Relaxed structures: PbO

In PbO, every Pb atom was replaced by Ca, Ge, Sn or Ba. Each began in the structure of PbO, and the atoms and the lattice relaxed within its symmetry.

PbO (P63mc), relaxed in vdW-DF2 (VASP):
{"group": "P6_3mc", "cell": {"a": 4.177, "c": 12.788}, "sites": [["O", "2a", 0, 0, 0.1805], ["O", "2b", "1/3", "2/3", 0.0415], ["Pb", "2a", 0, 0, 0.4982], ["Pb", "2b", "1/3", "2/3", 0.2235]]}

PbO (P63mc), relaxed in vdW-DF (SIESTA):
{"group": "P6_3mc", "cell": {"a": 4.198, "c": 12.8}, "sites": [["O", "2a", 0, 0, 0.1816], ["O", "2b", "1/3", "2/3", 0.0404], ["Pb", "2a", 0, 0, 0.4991], ["Pb", "2b", "1/3", "2/3", 0.2225]]}

PbO (P63mc), relaxed in rev-vdW-DF2 (CP2K):
{"group": "P6_3mc", "cell": {"a": 4.11, "c": 12.581}, "sites": [["O", "2a", 0, 0, 0.1796], ["O", "2b", "1/3", "2/3", 0.0424], ["Pb", "2a", 0, 0, 0.4963], ["Pb", "2b", "1/3", "2/3", 0.2254]]}

CaO (P63mc), unstable to distortion according to a learned potential, relaxed in r2SCAN+rVV10 (our DFT code):
{"group": "P6_3mc", "cell": {"a": 3.912, "c": 9.724}, "sites": [["Ca", "2a", 0, 0, 0.4841], ["Ca", "2b", "1/3", "2/3", 0.229], ["O", "2a", 0, 0, 0.2353], ["O", "2b", "1/3", "2/3", 0.9952]]}

CaO (P63mc), unstable to distortion according to a learned potential, relaxed in rVV10 (our DFT code):
{"group": "P6_3mc", "cell": {"a": 3.935, "c": 9.975}, "sites": [["Ca", "2a", 0, 0, 0.4817], ["Ca", "2b", "1/3", "2/3", 0.2258], ["O", "2a", 0, 0, 0.2382], ["O", "2b", "1/3", "2/3", 0.9979]]}

CaO (P63mc), unstable to distortion according to a learned potential, relaxed in LDA (VASP):
{"group": "P6_3mc", "cell": {"a": 3.856, "c": 9.559}, "sites": [["Ca", "2a", 0, 0, 0.4837], ["Ca", "2b", "1/3", "2/3", 0.2291], ["O", "2a", 0, 0, 0.235], ["O", "2b", "1/3", "2/3", 0.9959]]}

CaO (P63mc), unstable to distortion according to a learned potential, relaxed in r2SCAN+rVV10+SOC (our DFT code):
{"group": "P6_3mc", "cell": {"a": 3.912, "c": 9.726}, "sites": [["Ca", "2a", 0, 0, 0.4841], ["Ca", "2b", "1/3", "2/3", 0.229], ["O", "2a", 0, 0, 0.2353], ["O", "2b", "1/3", "2/3", 0.9952]]}

CaO (P63mc), unstable to distortion according to a learned potential, relaxed in rev-vdW-DF2 (CP2K):
{"group": "P6_3mc", "cell": {"a": 3.942, "c": 9.93}, "sites": [["Ca", "2a", 0, 0, 0.4827], ["Ca", "2b", "1/3", "2/3", 0.2268], ["O", "2a", 0, 0, 0.2371], ["O", "2b", "1/3", "2/3", 0.9971]]}

GeO (P63mc), unstable to distortion according to a learned potential, relaxed in r2SCAN+rVV10 (our DFT code):
{"group": "P6_3mc", "cell": {"a": 3.651, "c": 10.93}, "sites": [["Ge", "2a", 0, 0, 0.4984], ["Ge", "2b", "1/3", "2/3", 0.223], ["O", "2a", 0, 0, 0.1744], ["O", "2b", "1/3", "2/3", 0.0478]]}

GeO (P63mc), unstable to distortion according to a learned potential, relaxed in rVV10 (our DFT code):
{"group": "P6_3mc", "cell": {"a": 3.748, "c": 10.955}, "sites": [["Ge", "2a", 0, 0, 0.4975], ["Ge", "2b", "1/3", "2/3", 0.2239], ["O", "2a", 0, 0, 0.1778], ["O", "2b", "1/3", "2/3", 0.0444]]}

GeO (P63mc), unstable to distortion according to a learned potential, relaxed in LDA (VASP):
{"group": "P6_3mc", "cell": {"a": 3.604, "c": 10.476}, "sites": [["Ge", "2a", 0, 0, 0.4909], ["Ge", "2b", "1/3", "2/3", 0.2303], ["O", "2a", 0, 0, 0.179], ["O", "2b", "1/3", "2/3", 0.0435]]}

GeO (P63mc), unstable to distortion according to a learned potential, relaxed in vdW-DF2 (VASP):
{"group": "P6_3mc", "cell": {"a": 3.842, "c": 11.711}, "sites": [["Ge", "2a", 0, 0, 0.005], ["Ge", "2b", "1/3", "2/3", 0.2167], ["O", "2a", 0, 0, 0.1746], ["O", "2b", "1/3", "2/3", 0.0474]]}

GeO (P63mc), unstable to distortion according to a learned potential, relaxed in r2SCAN+rVV10+SOC (our DFT code):
{"group": "P6_3mc", "cell": {"a": 3.648, "c": 10.932}, "sites": [["Ge", "2a", 0, 0, 0.4983], ["Ge", "2b", "1/3", "2/3", 0.2232], ["O", "2a", 0, 0, 0.1744], ["O", "2b", "1/3", "2/3", 0.0477]]}

GeO (P63mc), unstable to distortion according to a learned potential, relaxed in rev-vdW-DF2 (CP2K):
{"group": "P6_3mc", "cell": {"a": 3.745, "c": 11.022}, "sites": [["Ge", "2a", 0, 0, 0.4974], ["Ge", "2b", "1/3", "2/3", 0.2241], ["O", "2a", 0, 0, 0.1768], ["O", "2b", "1/3", "2/3", 0.0453]]}

SnO (P63mc), unstable to distortion according to a learned potential, relaxed in rVV10 (our DFT code):
{"group": "P6_3mc", "cell": {"a": 3.892, "c": 12.158}, "sites": [["O", "2a", 0, 0, 0.1756], ["O", "2b", "1/3", "2/3", 0.0466], ["Sn", "2a", 0, 0, 0.4939], ["Sn", "2b", "1/3", "2/3", 0.2275]]}

SnO (P63mc), unstable to distortion according to a learned potential, relaxed in LDA (VASP):
{"group": "P6_3mc", "cell": {"a": 3.754, "c": 11.62}, "sites": [["O", "2a", 0, 0, 0.1762], ["O", "2b", "1/3", "2/3", 0.0462], ["Sn", "2a", 0, 0, 0.4889], ["Sn", "2b", "1/3", "2/3", 0.2323]]}

SnO (P63mc), unstable to distortion according to a learned potential, relaxed in vdW-DF2 (VASP):
{"group": "P6_3mc", "cell": {"a": 3.995, "c": 13.036}, "sites": [["O", "2a", 0, 0, 0.1721], ["O", "2b", "1/3", "2/3", 0.0499], ["Sn", "2a", 0, 0, 0.0021], ["Sn", "2b", "1/3", "2/3", 0.2195]]}

SnO (P63mc), unstable to distortion according to a learned potential, relaxed in r2SCAN+rVV10+SOC (our DFT code):
{"group": "P6_3mc", "cell": {"a": 3.785, "c": 12.138}, "sites": [["O", "2a", 0, 0, 0.1727], ["O", "2b", "1/3", "2/3", 0.0496], ["Sn", "2a", 0, 0, 0.4946], ["Sn", "2b", "1/3", "2/3", 0.2268]]}

SnO (P63mc), unstable to distortion according to a learned potential, relaxed in rev-vdW-DF2 (CP2K):
{"group": "P6_3mc", "cell": {"a": 3.934, "c": 12.382}, "sites": [["O", "2a", 0, 0, 0.1742], ["O", "2b", "1/3", "2/3", 0.048], ["Sn", "2a", 0, 0, 0.4958], ["Sn", "2b", "1/3", "2/3", 0.2257]]}

BaO (P63mc), relaxed in rVV10 (our DFT code):
{"group": "P6_3mc", "cell": {"a": 4.492, "c": 11.331}, "sites": [["Ba", "2a", 0, 0, 0.4797], ["Ba", "2b", "1/3", "2/3", 0.2306], ["O", "2a", 0, 0, 0.2289], ["O", "2b", "1/3", "2/3", 0.0044]]}

BaO (P63mc), relaxed in LDA (VASP):
{"group": "P6_3mc", "cell": {"a": 4.378, "c": 10.957}, "sites": [["Ba", "2a", 0, 0, 0.4802], ["Ba", "2b", "1/3", "2/3", 0.2335], ["O", "2a", 0, 0, 0.2233], ["O", "2b", "1/3", "2/3", 0.0066]]}

BaO (P63mc), relaxed in r2SCAN+rVV10+SOC (our DFT code):
{"group": "P6_3mc", "cell": {"a": 4.452, "c": 11.143}, "sites": [["Ba", "2a", 0, 0, 0.4807], ["Ba", "2b", "1/3", "2/3", 0.2324], ["O", "2a", 0, 0, 0.2264], ["O", "2b", "1/3", "2/3", 0.0041]]}

BaO (P63mc), relaxed in rev-vdW-DF2 (CP2K):
{"group": "P6_3mc", "cell": {"a": 4.529, "c": 11.48}, "sites": [["Ba", "2a", 0, 0, 0.4791], ["Ba", "2b", "1/3", "2/3", 0.2281], ["O", "2a", 0, 0, 0.2315], ["O", "2b", "1/3", "2/3", 0.0049]]}

BaO (P63mc), held on the lattice of PbO, relaxed in r2SCAN+rVV10 (our DFT code):
{"group": "P6_3mc", "cell": {"a": 3.982, "c": 12.189}, "sites": [["Ba", "2a", 0, 0, 0.482], ["Ba", "2b", "1/3", "2/3", 0.2389], ["O", "2a", 0, 0, 0.1964], ["O", "2b", "1/3", "2/3", 0.0263]]}

BaO (P63mc), held on the lattice of PbO, relaxed in rVV10 (our DFT code):
{"group": "P6_3mc", "cell": {"a": 4.08, "c": 12.086}, "sites": [["Ba", "2a", 0, 0, 0.4817], ["Ba", "2b", "1/3", "2/3", 0.2387], ["O", "2a", 0, 0, 0.2018], ["O", "2b", "1/3", "2/3", 0.0214]]}

BaO (P63mc), held on the lattice of PbO, relaxed in LDA (VASP):
{"group": "P6_3mc", "cell": {"a": 3.945, "c": 11.815}, "sites": [["Ba", "2a", 0, 0, 0.4808], ["Ba", "2b", "1/3", "2/3", 0.24], ["O", "2a", 0, 0, 0.1954], ["O", "2b", "1/3", "2/3", 0.0274]]}

BaO (P63mc), held on the lattice of PbO, relaxed in vdW-DF2 (VASP):
{"group": "P6_3mc", "cell": {"a": 4.177, "c": 12.787}, "sites": [["Ba", "2a", 0, 0, 0.4871], ["Ba", "2b", "1/3", "2/3", 0.2327], ["O", "2a", 0, 0, 0.2029], ["O", "2b", "1/3", "2/3", 0.0208]]}

BaO (P63mc), held on the lattice of PbO, relaxed in r2SCAN+rVV10+SOC (our DFT code):
{"group": "P6_3mc", "cell": {"a": 3.976, "c": 12.201}, "sites": [["Ba", "2a", 0, 0, 0.4819], ["Ba", "2b", "1/3", "2/3", 0.239], ["O", "2a", 0, 0, 0.196], ["O", "2b", "1/3", "2/3", 0.0267]]}

BaO (P63mc), held on the lattice of PbO, relaxed in rev-vdW-DF2 (CP2K):
{"group": "P6_3mc", "cell": {"a": 4.11, "c": 12.581}, "sites": [["Ba", "2a", 0, 0, 0.4861], ["Ba", "2b", "1/3", "2/3", 0.2344], ["O", "2a", 0, 0, 0.1971], ["O", "2b", "1/3", "2/3", 0.0259]]}
